Relaxed structures: La3Pt3Bi4

In La3Pt3Bi4, every Bi atom was replaced by As or Sb. Each began in the structure of La3Pt3Bi4, and the atoms and the lattice relaxed within its symmetry.

La3Pt3As4 (I-43d), relaxed in PBEsol (VASP):
{"group": "I-43d", "cell": {"a": 9.557}, "sites": [["As", "16c", 0.0826, 0.0826, 0.0826], ["La", "12a", 0, 0.25, 0.375], ["Pt", "12b", 0, 0.25, 0.875]]}

La3Pt3Sb4 (I-43d), relaxed in PBEsol (VASP):
{"group": "I-43d", "cell": {"a": 9.924}, "sites": [["La", "12a", 0, 0.25, 0.375], ["Pt", "12b", 0, 0.25, 0.875], ["Sb", "16c", 0.0826, 0.0826, 0.0826]]}

La3Pt3Sb4 (I-43d), held on the lattice of La3Pt3Bi4, relaxed in r2SCAN (our DFT code):
{"group": "I-43d", "cell": {"a": 10.228}, "sites": [["La", "12a", 0, 0.25, 0.375], ["Pt", "12b", 0, 0.25, 0.875], ["Sb", "16c", 0.0767, 0.0767, 0.0767]]}

La3Pt3Sb4 (I-43d), held on the lattice of La3Pt3Bi4, relaxed in PBEsol (VASP):
{"group": "I-43d", "cell": {"a": 10.103}, "sites": [["La", "12a", 0, 0.25, 0.375], ["Pt", "12b", 0, 0.25, 0.875], ["Sb", "16c", 0.0793, 0.0793, 0.0793]]}
